Ti4GeSi3 (R3)

This crystal was built from Co4GeSi3 (R3; itself made from CoSi by substitution) by replacing Co by Ti.

LDA: plane-wave DFT (VASP), gave the structure
PET-OMat-S: machine-learned potential, relaxed for itself

Computing times, on virtual CPUs of a shared server
Method | k-points | One run
LDA (VASP) | 9×9×9 | 4.2 min on 2 CPUs
PET-OMat-S | n/a | under 1 s on 1 CPU
One run is the wall time to compute the 8-atom cell from scratch, at fixed geometry with those k-points, plus any analysis of its bands, orbitals and charges, which differs between methods.

A machine-learned potential finds that this structure, once disturbed, distorts and gains at least 41 meV per atom. The density of states is a broadened average over interpolated bands, and can be 20% or more from the value at the Fermi level itself.

data_Ti4GeSi3
_symmetry_space_group_name_H-M 'R3'
_symmetry_Int_Tables_number 146
_cell_length_a 6.768
_cell_length_b 6.768
_cell_length_c 8.926
_cell_angle_alpha 90
_cell_angle_beta 90
_cell_angle_gamma 120
loop_
_atom_site_label
_atom_site_fract_x
_atom_site_fract_y
_atom_site_fract_z
Si1 0.1328 0.4224 0.0528
Ti1 0.0728 0.6318 0.2861
Ti2 0 0 0.1396
Ge1 0 0 0.8437

Method | Formation energy (eV/atom) | Volume per atom (Å³) | Density of states at E_F (states/eV per atom)
LDA | −0.577 | 14.75 | 0.72
PET-OMat-S | −0.515 | 15.53 | n/a

It has no band gap in LDA, and the states at the Fermi level are mainly Ti d.

At 0 K, PET-OMat-S finds it unstable against strain.